Relaxed structures: Ba2NiPtRu2Ge4

Biaxial strain was applied to Ba2NiPtRu2Ge4 in the (001) plane. Positive strain is tensile. The atoms and the rest of the lattice relaxed, so that the only stress is the imposed one.

Ba2NiPtRu2Ge4 (P-4m2), relaxed in r2SCAN (VASP):
{"group": "P-4m2", "cell": {"a": 4.131, "c": 12.484}, "sites": [["Ba", "2g", 0, 0.5, 0.2519], ["Ge", "2g", 0, 0.5, 0.5977], ["Ge", "2g", 0, 0.5, 0.894], ["Ni", "1d", 0, 0, 0.5], ["Pt", "1b", 0.5, 0.5, 0], ["Ru", "1a", 0, 0, 0], ["Ru", "1c", 0.5, 0.5, 0.5]]}

Ba2NiPtRu2Ge4 (P-4m2), relaxed in PBEsol (VASP):
{"group": "P-4m2", "cell": {"a": 4.116, "c": 12.02}, "sites": [["Ba", "2g", 0, 0.5, 0.252], ["Ge", "2g", 0, 0.5, 0.602], ["Ge", "2g", 0, 0.5, 0.8894], ["Ni", "1d", 0, 0, 0.5], ["Pt", "1b", 0.5, 0.5, 0], ["Ru", "1a", 0, 0, 0], ["Ru", "1c", 0.5, 0.5, 0.5]]}

Ba2NiPtRu2Ge4 (P-4m2), +0.75% biaxial strain in the (001) plane, relaxed in r2SCAN (VASP):
{"group": "P-4m2", "cell": {"a": 4.162, "c": 12.341}, "sites": [["Ba", "2g", 0, 0.5, 0.2517], ["Ge", "2g", 0, 0.5, 0.5976], ["Ge", "2g", 0, 0.5, 0.8942], ["Ni", "1d", 0, 0, 0.5], ["Pt", "1b", 0.5, 0.5, 0], ["Ru", "1a", 0, 0, 0], ["Ru", "1c", 0.5, 0.5, 0.5]]}

Ba2NiPtRu2Ge4 (P-4m2), +0.75% biaxial strain in the (001) plane, relaxed in PBEsol (VASP):
{"group": "P-4m2", "cell": {"a": 4.147, "c": 11.855}, "sites": [["Ba", "2g", 0, 0.5, 0.252], ["Ge", "2g", 0, 0.5, 0.6021], ["Ge", "2g", 0, 0.5, 0.8892], ["Ni", "1d", 0, 0, 0.5], ["Pt", "1b", 0.5, 0.5, 0], ["Ru", "1a", 0, 0, 0], ["Ru", "1c", 0.5, 0.5, 0.5]]}

Ba2NiPtRu2Ge4 (P-4m2), +1.5% biaxial strain in the (001) plane, relaxed in r2SCAN (VASP):
{"group": "P-4m2", "cell": {"a": 4.193, "c": 12.197}, "sites": [["Ba", "2g", 0, 0.5, 0.2516], ["Ge", "2g", 0, 0.5, 0.5974], ["Ge", "2g", 0, 0.5, 0.8943], ["Ni", "1d", 0, 0, 0.5], ["Pt", "1b", 0.5, 0.5, 0], ["Ru", "1a", 0, 0, 0], ["Ru", "1c", 0.5, 0.5, 0.5]]}

Ba2NiPtRu2Ge4 (P-4m2), +1.5% biaxial strain in the (001) plane, relaxed in PBEsol (VASP):
{"group": "P-4m2", "cell": {"a": 4.178, "c": 11.699}, "sites": [["Ba", "2g", 0, 0.5, 0.2522], ["Ge", "2g", 0, 0.5, 0.6019], ["Ge", "2g", 0, 0.5, 0.8889], ["Ni", "1d", 0, 0, 0.5], ["Pt", "1b", 0.5, 0.5, 0], ["Ru", "1a", 0, 0, 0], ["Ru", "1c", 0.5, 0.5, 0.5]]}

Ba2NiPtRu2Ge4 (P-4m2), +2.25% biaxial strain in the (001) plane, relaxed in r2SCAN (VASP):
{"group": "P-4m2", "cell": {"a": 4.224, "c": 12.05}, "sites": [["Ba", "2g", 0, 0.5, 0.2519], ["Ge", "2g", 0, 0.5, 0.5969], ["Ge", "2g", 0, 0.5, 0.8941], ["Ni", "1d", 0, 0, 0.5], ["Pt", "1b", 0.5, 0.5, 0], ["Ru", "1a", 0, 0, 0], ["Ru", "1c", 0.5, 0.5, 0.5]]}

Ba2NiPtRu2Ge4 (P-4m2), +2.25% biaxial strain in the (001) plane, relaxed in PBEsol (VASP):
{"group": "P-4m2", "cell": {"a": 4.209, "c": 11.549}, "sites": [["Ba", "2g", 0, 0.5, 0.2527], ["Ge", "2g", 0, 0.5, 0.6013], ["Ge", "2g", 0, 0.5, 0.8885], ["Ni", "1d", 0, 0, 0.5], ["Pt", "1b", 0.5, 0.5, 0], ["Ru", "1a", 0, 0, 0], ["Ru", "1c", 0.5, 0.5, 0.5]]}

Ba2NiPtRu2Ge4 (P-4m2), +2.25% biaxial strain in the (001) plane, other dimensions held, relaxed in r2SCAN (VASP):
{"group": "P-4m2", "cell": {"a": 4.224, "c": 12.483}, "sites": [["Ba", "2g", 0, 0.5, 0.2513], ["Ge", "2g", 0, 0.5, 0.5945], ["Ge", "2g", 0, 0.5, 0.8973], ["Ni", "1d", 0, 0, 0.5], ["Pt", "1b", 0.5, 0.5, 0], ["Ru", "1a", 0, 0, 0], ["Ru", "1c", 0.5, 0.5, 0.5]]}

Ba2NiPtRu2Ge4 (P-4m2), +2.25% biaxial strain in the (001) plane, other dimensions held, relaxed in PBEsol (VASP):
{"group": "P-4m2", "cell": {"a": 4.209, "c": 12.019}, "sites": [["Ba", "2g", 0, 0.5, 0.2518], ["Ge", "2g", 0, 0.5, 0.5983], ["Ge", "2g", 0, 0.5, 0.8926], ["Ni", "1d", 0, 0, 0.5], ["Pt", "1b", 0.5, 0.5, 0], ["Ru", "1a", 0, 0, 0], ["Ru", "1c", 0.5, 0.5, 0.5]]}
